Relaxed structures: MgZnSe2

In MgZnSe2, one Zn atom in 9 was replaced by Al, Cu or In. All runs used one cell of 36 atoms, in which the atoms and the lattice relaxed.

Al substituting for Zn in MgZnSe2 (P3m1), 1 in 9, spin-polarized, relaxed in r2SCAN:
{"group": "R3m", "cell": {"a": 12.389, "c": 20.136}, "sites": [["Al", "3a", 0, 0, 0.8861], ["Mg", "9b", 0.2211, 0.1105, 0.3895], ["Mg", "9b", 0.2214, 0.4428, 0.7215], ["Mg", "9b", 0.2219, 0.4439, 0.3878], ["Se", "3a", 0, 0, 0.0079], ["Se", "3a", 0, 0, 0.3443], ["Se", "3a", 0, 0, 0.6786], ["Se", "9b", 0.221, 0.1105, 0.183], ["Se", "9b", 0.221, 0.1105, 0.851], ["Se", "9b", 0.2216, 0.1108, 0.5179], ["Se", "18c", 0.001, 0.3336, 0.0115], ["Zn", "3a", 0, 0, 0.222], ["Zn", "3a", 0, 0, 0.5561], ["Zn", "18c", 0.0017, 0.3368, 0.889]]}

Al substituting for Zn in MgZnSe2 (P3m1), 1 in 9, spin-polarized, relaxed in PBE:
{"group": "R3m", "cell": {"a": 12.528, "c": 20.31}, "sites": [["Al", "3a", 0, 0, 0.8859], ["Mg", "9b", 0.2211, 0.1105, 0.3893], ["Mg", "9b", 0.2213, 0.4427, 0.7212], ["Mg", "9b", 0.2221, 0.4442, 0.3879], ["Se", "3a", 0, 0, 0.008], ["Se", "3a", 0, 0, 0.3444], ["Se", "3a", 0, 0, 0.6789], ["Se", "9b", 0.2207, 0.1103, 0.8513], ["Se", "9b", 0.221, 0.1105, 0.1828], ["Se", "9b", 0.2215, 0.1108, 0.5178], ["Se", "18c", 0.0009, 0.3338, 0.0118], ["Zn", "3a", 0, 0, 0.2216], ["Zn", "3a", 0, 0, 0.5561], ["Zn", "18c", 0.0016, 0.3313, 0.2223]]}

Cu substituting for Zn in MgZnSe2 (P3m1), 1 in 9, spin-polarized, relaxed in r2SCAN:
{"group": "R3m", "cell": {"a": 12.264, "c": 20.24}, "sites": [["Cu", "3a", 0, 0, 0.8901], ["Mg", "9b", 0.2204, 0.1102, 0.0558], ["Mg", "9b", 0.2218, 0.1109, 0.7223], ["Mg", "9b", 0.222, 0.444, 0.0553], ["Se", "3a", 0, 0, 0.0096], ["Se", "3a", 0, 0, 0.3441], ["Se", "3a", 0, 0, 0.6767], ["Se", "9b", 0.2186, 0.1093, 0.8499], ["Se", "9b", 0.222, 0.4441, 0.8503], ["Se", "9b", 0.2221, 0.4442, 0.1833], ["Se", "18c", 0.0005, 0.3334, 0.6773], ["Zn", "3a", 0, 0, 0.2229], ["Zn", "3a", 0, 0, 0.5557], ["Zn", "18c", 0.0018, 0.3348, 0.5561]]}

Cu substituting for Zn in MgZnSe2 (P3m1), 1 in 9, spin-polarized, relaxed in PBE:
{"group": "R3m", "cell": {"a": 12.4, "c": 20.391}, "sites": [["Cu", "3a", 0, 0, 0.8892], ["Mg", "9b", 0.2201, 0.1101, 0.0553], ["Mg", "9b", 0.2218, 0.1109, 0.7225], ["Mg", "9b", 0.222, 0.444, 0.0551], ["Se", "3a", 0, 0, 0.0091], ["Se", "3a", 0, 0, 0.3444], ["Se", "3a", 0, 0, 0.6773], ["Se", "9b", 0.2186, 0.1093, 0.8503], ["Se", "9b", 0.222, 0.4441, 0.8501], ["Se", "9b", 0.2222, 0.4443, 0.1832], ["Se", "18c", 0.0001, 0.3338, 0.3443], ["Zn", "3a", 0, 0, 0.2228], ["Zn", "3a", 0, 0, 0.5558], ["Zn", "18c", 0.0018, 0.3346, 0.556]]}

In substituting for Zn in MgZnSe2 (P3m1), 1 in 9, spin-polarized, relaxed in r2SCAN:
{"group": "R3m", "cell": {"a": 12.439, "c": 20.229}, "sites": [["In", "3a", 0, 0, 0.8844], ["Mg", "9b", 0.2202, 0.4404, 0.3852], ["Mg", "9b", 0.2209, 0.4419, 0.7241], ["Mg", "9b", 0.2216, 0.1108, 0.389], ["Se", "3a", 0, 0, 0.0196], ["Se", "3a", 0, 0, 0.3448], ["Se", "3a", 0, 0, 0.6798], ["Se", "9b", 0.2105, 0.421, 0.5126], ["Se", "9b", 0.2212, 0.1106, 0.5176], ["Se", "9b", 0.222, 0.444, 0.8519], ["Se", "18c", 0.0011, 0.332, 0.0108], ["Zn", "3a", 0, 0, 0.2224], ["Zn", "3a", 0, 0, 0.5573], ["Zn", "18c", 0.0002, 0.3376, 0.8893]]}

In substituting for Zn in MgZnSe2 (P3m1), 1 in 9, spin-polarized, relaxed in PBE:
{"group": "R3m", "cell": {"a": 12.564, "c": 20.427}, "sites": [["In", "3a", 0, 0, 0.8848], ["Mg", "9b", 0.2203, 0.4405, 0.3851], ["Mg", "9b", 0.2209, 0.4417, 0.7241], ["Mg", "9b", 0.2216, 0.1108, 0.3889], ["Se", "3a", 0, 0, 0.02], ["Se", "3a", 0, 0, 0.345], ["Se", "3a", 0, 0, 0.6799], ["Se", "9b", 0.2111, 0.4222, 0.5125], ["Se", "9b", 0.2212, 0.1106, 0.5174], ["Se", "9b", 0.222, 0.444, 0.8518], ["Se", "18c", 0.001, 0.332, 0.011], ["Zn", "3a", 0, 0, 0.2225], ["Zn", "3a", 0, 0, 0.5572], ["Zn", "18c", 0.0001, 0.3374, 0.8893]]}
